Relaxed structures: C4H7I2NTe2

A uniaxial stress strained C4H7I2NTe2 along [001]. Positive strain is tensile. The atoms and the rest of the lattice relaxed, so that the only stress is the imposed one.

C4H7I2NTe2 (Cc), relaxed in HSE06:
{"group": "Cc", "cell": {"a": 18.68, "b": 6.428, "c": 13.602, "beta": 131.86}, "sites": [["C", "4a", 0.172, 0.2842, 0.2317], ["C", "4a", 0.2252, 0.4078, 0.3571], ["C", "4a", 0.3212, 0.3436, 0.5952], ["C", "4a", 0.3337, 0.1191, 0.4624], ["H", "4a", 0.1129, 0.1949, 0.2085], ["H", "4a", 0.1462, 0.3812, 0.1483], ["H", "4a", 0.176, 0.4699, 0.3671], ["H", "4a", 0.2647, 0.4617, 0.8607], ["H", "4a", 0.2682, 0.2831, 0.5985], ["H", "4a", 0.321, 0.487, 0.0977], ["H", "4a", 0.3931, 0.29, 0.6803], ["I", "4a", 0.0913, 0.0424, 0.9181], ["I", "4a", 0.493, 0.2881, 0.0097], ["N", "4a", 0.2961, 0.2772, 0.4736], ["Te", "4a", 0.274, 0.0653, 0.2682], ["Te", "4a", 0.4348, 0.0744, 0.1233]]}

C4H7I2NTe2 (Cc), +1.2% uniaxial strain along [001], relaxed in HSE06:
{"group": "Cc", "cell": {"a": 18.763, "b": 6.418, "c": 13.752, "beta": 132.18}, "sites": [["C", "4a", 0.1719, 0.2832, 0.2325], ["C", "4a", 0.225, 0.407, 0.3571], ["C", "4a", 0.3215, 0.3418, 0.594], ["C", "4a", 0.3338, 0.1182, 0.4622], ["H", "4a", 0.1129, 0.1931, 0.2091], ["H", "4a", 0.1458, 0.3806, 0.1497], ["H", "4a", 0.1756, 0.4682, 0.3666], ["H", "4a", 0.2642, 0.4618, 0.8611], ["H", "4a", 0.2705, 0.2751, 0.5988], ["H", "4a", 0.3182, 0.4888, 0.0949], ["H", "4a", 0.3947, 0.2938, 0.6784], ["I", "4a", 0.0913, 0.0418, 0.9206], ["I", "4a", 0.4931, 0.2894, 0.0105], ["N", "4a", 0.2961, 0.2763, 0.473], ["Te", "4a", 0.2743, 0.0653, 0.2695], ["Te", "4a", 0.4348, 0.0756, 0.1223]]}

C4H7I2NTe2 (Cc), +1.2% uniaxial strain along [001], relaxed in PBEsol:
{"group": "Cc", "cell": {"a": 17.542, "b": 6.216, "c": 12.994, "beta": 131.05}, "sites": [["C", "4a", 0.1741, 0.3084, 0.2258], ["C", "4a", 0.2265, 0.4359, 0.355], ["C", "4a", 0.3149, 0.3632, 0.5981], ["C", "4a", 0.3368, 0.1306, 0.4676], ["H", "4a", 0.1088, 0.217, 0.1971], ["H", "4a", 0.151, 0.4083, 0.1399], ["H", "4a", 0.1713, 0.4934, 0.8603], ["H", "4a", 0.2545, 0.3001, 0.5949], ["H", "4a", 0.2721, 0.4306, 0.8631], ["H", "4a", 0.3162, 0.4596, 0.1035], ["H", "4a", 0.3892, 0.3027, 0.6896], ["I", "4a", 0.0955, 0.0529, 0.9114], ["I", "4a", 0.4983, 0.2986, 0.0132], ["N", "4a", 0.2955, 0.2983, 0.4758], ["Te", "4a", 0.2828, 0.074, 0.2701], ["Te", "4a", 0.4361, 0.0739, 0.1349]]}

C4H7I2NTe2 (Cc), +1.2% uniaxial strain along [001], relaxed in r2SCAN:
{"group": "Cc", "cell": {"a": 18.038, "b": 6.21, "c": 13.333, "beta": 130.44}, "sites": [["C", "4a", 0.1753, 0.3065, 0.2314], ["C", "4a", 0.2244, 0.4348, 0.3562], ["C", "4a", 0.3152, 0.3682, 0.5943], ["C", "4a", 0.3366, 0.1375, 0.4655], ["H", "4a", 0.1144, 0.2115, 0.2056], ["H", "4a", 0.152, 0.4071, 0.1489], ["H", "4a", 0.1714, 0.495, 0.364], ["H", "4a", 0.2612, 0.2964, 0.597], ["H", "4a", 0.2646, 0.4272, 0.8615], ["H", "4a", 0.3102, 0.457, 0.0939], ["H", "4a", 0.3886, 0.3205, 0.6807], ["I", "4a", 0.0971, 0.0586, 0.9143], ["I", "4a", 0.4974, 0.2949, 0.0119], ["N", "4a", 0.2951, 0.3008, 0.4741], ["Te", "4a", 0.2833, 0.0816, 0.2732], ["Te", "4a", 0.4366, 0.0618, 0.1279]]}

C4H7I2NTe2 (Cc), +2.4% uniaxial strain along [001], relaxed in HSE06:
{"group": "Cc", "cell": {"a": 18.88, "b": 6.429, "c": 13.908, "beta": 132.71}, "sites": [["C", "4a", 0.1177, 0.3464, 0.6425], ["C", "4a", 0.1215, 0.3645, 0.0378], ["C", "4a", 0.1887, 0.4688, 0.767], ["C", "4a", 0.4786, 0.0862, 0.9071], ["H", "4a", 0.0597, 0.2848, 0.634], ["H", "4a", 0.1522, 0.2158, 0.6373], ["H", "4a", 0.154, 0.4413, 0.2916], ["H", "4a", 0.2446, 0.3708, 0.849], ["H", "4a", 0.4238, 0.0213, 0.9042], ["H", "4a", 0.4668, 0.0354, 0.8223], ["H", "4a", 0.4746, 0.2554, 0.905], ["I", "4a", 0.232, 0.0411, 0.489], ["I", "4a", 0.4187, 0.2915, 0.5779], ["N", "4a", 0.0732, 0.4781, 0.5272], ["Te", "4a", 0.0633, 0.1698, 0.8784], ["Te", "4a", 0.2536, 0.3136, 0.2294]]}

C4H7I2NTe2 (Cc), +2.4% uniaxial strain along [001], relaxed in PBEsol:
{"group": "Cc", "cell": {"a": 17.582, "b": 6.219, "c": 13.148, "beta": 131.46}, "sites": [["C", "4a", 0.1742, 0.3082, 0.2268], ["C", "4a", 0.2267, 0.4341, 0.3557], ["C", "4a", 0.3148, 0.358, 0.5966], ["C", "4a", 0.3367, 0.1275, 0.4671], ["H", "4a", 0.1084, 0.2169, 0.1968], ["H", "4a", 0.1513, 0.4094, 0.1422], ["H", "4a", 0.1713, 0.4952, 0.8601], ["H", "4a", 0.2543, 0.2935, 0.5925], ["H", "4a", 0.2731, 0.4326, 0.8654], ["H", "4a", 0.3158, 0.4651, 0.1025], ["H", "4a", 0.3896, 0.2976, 0.6878], ["I", "4a", 0.095, 0.0555, 0.9131], ["I", "4a", 0.4982, 0.3019, 0.0137], ["N", "4a", 0.2954, 0.295, 0.4752], ["Te", "4a", 0.2833, 0.074, 0.2715], ["Te", "4a", 0.4355, 0.0785, 0.1334]]}

C4H7I2NTe2 (Cc), +2.4% uniaxial strain along [001], relaxed in r2SCAN:
{"group": "Cc", "cell": {"a": 18.129, "b": 6.178, "c": 13.49, "beta": 130.81}, "sites": [["C", "4a", 0.1759, 0.3082, 0.2324], ["C", "4a", 0.2244, 0.4353, 0.3568], ["C", "4a", 0.3147, 0.3653, 0.5928], ["C", "4a", 0.3368, 0.1366, 0.4654], ["H", "4a", 0.1147, 0.2123, 0.205], ["H", "4a", 0.1531, 0.4108, 0.1514], ["H", "4a", 0.1709, 0.4939, 0.3635], ["H", "4a", 0.2608, 0.291, 0.5945], ["H", "4a", 0.2646, 0.425, 0.8635], ["H", "4a", 0.309, 0.459, 0.0926], ["H", "4a", 0.3883, 0.3181, 0.679], ["I", "4a", 0.0968, 0.0601, 0.9158], ["I", "4a", 0.4976, 0.2973, 0.0123], ["N", "4a", 0.295, 0.2996, 0.4737], ["Te", "4a", 0.2842, 0.083, 0.2749], ["Te", "4a", 0.4367, 0.0642, 0.1268]]}

C4H7I2NTe2 (Cc), +3.6% uniaxial strain along [001], relaxed in HSE06 (doubtful: the result may have an error that comes from the set-up or the analysis):
{"group": "Cc", "cell": {"a": 19.007, "b": 6.425, "c": 13.886, "beta": 132.39}, "sites": [["C", "4a", 0.1173, 0.3498, 0.6425], ["C", "4a", 0.1215, 0.3614, 0.0377], ["C", "4a", 0.1882, 0.4715, 0.7666], ["C", "4a", 0.48, 0.0819, 0.908], ["H", "4a", 0.0599, 0.2898, 0.6348], ["H", "4a", 0.1508, 0.2181, 0.6366], ["H", "4a", 0.1544, 0.4381, 0.2922], ["H", "4a", 0.2433, 0.3728, 0.8478], ["H", "4a", 0.4258, 0.0124, 0.9043], ["H", "4a", 0.4694, 0.0354, 0.8234], ["H", "4a", 0.4749, 0.2509, 0.9072], ["I", "4a", 0.2311, 0.0427, 0.488], ["I", "4a", 0.4165, 0.2904, 0.576], ["N", "4a", 0.0736, 0.4816, 0.5275], ["Te", "4a", 0.064, 0.1665, 0.8788], ["Te", "4a", 0.2524, 0.3117, 0.2282]]}

C4H7I2NTe2 (Cc), +3.6% uniaxial strain along [001], relaxed in PBEsol:
{"group": "Cc", "cell": {"a": 17.753, "b": 6.164, "c": 13.295, "beta": 131.86}, "sites": [["C", "4a", 0.1196, 0.3789, 0.0325], ["C", "4a", 0.1209, 0.3136, 0.6446], ["C", "4a", 0.1969, 0.4409, 0.7725], ["C", "4a", 0.4696, 0.1095, 0.9048], ["H", "4a", 0.0618, 0.2437, 0.6411], ["H", "4a", 0.1568, 0.1781, 0.6348], ["H", "4a", 0.162, 0.4656, 0.3029], ["H", "4a", 0.2578, 0.3389, 0.8566], ["H", "4a", 0.4138, 0.0371, 0.9072], ["H", "4a", 0.4546, 0.0558, 0.8136], ["H", "4a", 0.4633, 0.2878, 0.9015], ["I", "4a", 0.2329, 0.0525, 0.4847], ["I", "4a", 0.429, 0.3045, 0.5843], ["N", "4a", 0.0705, 0.4532, 0.5253], ["Te", "4a", 0.0529, 0.1727, 0.8666], ["Te", "4a", 0.2606, 0.3252, 0.2266]]}

C4H7I2NTe2 (Cc), +3.6% uniaxial strain along [001], relaxed in r2SCAN:
{"group": "Cc", "cell": {"a": 18.25, "b": 6.152, "c": 13.648, "beta": 131.19}, "sites": [["C", "4a", 0.1752, 0.3062, 0.2335], ["C", "4a", 0.224, 0.4344, 0.3569], ["C", "4a", 0.3153, 0.3633, 0.5917], ["C", "4a", 0.3367, 0.1352, 0.465], ["H", "4a", 0.1148, 0.2084, 0.2069], ["H", "4a", 0.1514, 0.409, 0.1525], ["H", "4a", 0.171, 0.4934, 0.3635], ["H", "4a", 0.2634, 0.2836, 0.595], ["H", "4a", 0.2641, 0.4254, 0.8633], ["H", "4a", 0.3071, 0.4611, 0.0902], ["H", "4a", 0.3899, 0.3209, 0.6772], ["I", "4a", 0.0969, 0.0613, 0.9177], ["I", "4a", 0.4976, 0.2989, 0.0125], ["N", "4a", 0.295, 0.2983, 0.4732], ["Te", "4a", 0.2839, 0.0827, 0.2758], ["Te", "4a", 0.4372, 0.0659, 0.1256]]}

C4H7I2NTe2 (Cc), +3.6% uniaxial strain along [001], other dimensions held, relaxed in HSE06 (doubtful: the result may have an error that comes from the set-up or the analysis):
{"group": "Cc", "cell": {"a": 18.875, "b": 6.486, "c": 13.888, "beta": 132.02}, "sites": [["C", "4a", 0.1172, 0.351, 0.642], ["C", "4a", 0.1215, 0.3612, 0.0382], ["C", "4a", 0.1872, 0.4717, 0.7656], ["C", "4a", 0.4806, 0.0824, 0.9089], ["H", "4a", 0.0596, 0.2897, 0.6341], ["H", "4a", 0.1516, 0.2218, 0.6361], ["H", "4a", 0.1527, 0.4403, 0.2909], ["H", "4a", 0.2425, 0.3742, 0.8462], ["H", "4a", 0.4257, 0.0195, 0.9063], ["H", "4a", 0.4694, 0.0308, 0.8249], ["H", "4a", 0.4771, 0.2501, 0.9067], ["I", "4a", 0.2323, 0.0421, 0.489], ["I", "4a", 0.4156, 0.2904, 0.5749], ["N", "4a", 0.0737, 0.4821, 0.5278], ["Te", "4a", 0.065, 0.1679, 0.8806], ["Te", "4a", 0.2516, 0.3109, 0.2276]]}

C4H7I2NTe2 (Cc), +3.6% uniaxial strain along [001], other dimensions held, relaxed in PBEsol:
{"group": "Cc", "cell": {"a": 17.683, "b": 6.26, "c": 13.303, "beta": 131.63}, "sites": [["C", "4a", 0.1741, 0.3035, 0.2284], ["C", "4a", 0.2266, 0.4286, 0.3561], ["C", "4a", 0.3156, 0.3532, 0.5953], ["C", "4a", 0.3362, 0.1237, 0.4664], ["H", "4a", 0.1088, 0.2121, 0.1989], ["H", "4a", 0.1508, 0.404, 0.1443], ["H", "4a", 0.1715, 0.4986, 0.3604], ["H", "4a", 0.257, 0.2848, 0.5935], ["H", "4a", 0.2728, 0.4391, 0.8657], ["H", "4a", 0.314, 0.4711, 0.0992], ["H", "4a", 0.3914, 0.2979, 0.6854], ["I", "4a", 0.094, 0.0557, 0.9149], ["I", "4a", 0.4977, 0.303, 0.0136], ["N", "4a", 0.2953, 0.2903, 0.4746], ["Te", "4a", 0.283, 0.0718, 0.2726], ["Te", "4a", 0.4347, 0.0808, 0.1311]]}

C4H7I2NTe2 (Cc), +3.6% uniaxial strain along [001], other dimensions held, relaxed in r2SCAN:
{"group": "Cc", "cell": {"a": 18.258, "b": 6.232, "c": 13.649, "beta": 131.13}, "sites": [["C", "4a", 0.1745, 0.3012, 0.2337], ["C", "4a", 0.2243, 0.4293, 0.3568], ["C", "4a", 0.3163, 0.361, 0.5919], ["C", "4a", 0.3362, 0.1327, 0.4645], ["H", "4a", 0.1146, 0.2051, 0.209], ["H", "4a", 0.1498, 0.4015, 0.1519], ["H", "4a", 0.172, 0.4901, 0.3641], ["H", "4a", 0.2641, 0.2854, 0.5956], ["H", "4a", 0.2646, 0.434, 0.8623], ["H", "4a", 0.3092, 0.4651, 0.0905], ["H", "4a", 0.3905, 0.3172, 0.677], ["I", "4a", 0.0963, 0.0589, 0.918], ["I", "4a", 0.4972, 0.2972, 0.0123], ["N", "4a", 0.2951, 0.2949, 0.4731], ["Te", "4a", 0.2826, 0.0797, 0.275], ["Te", "4a", 0.4363, 0.0664, 0.1248]]}
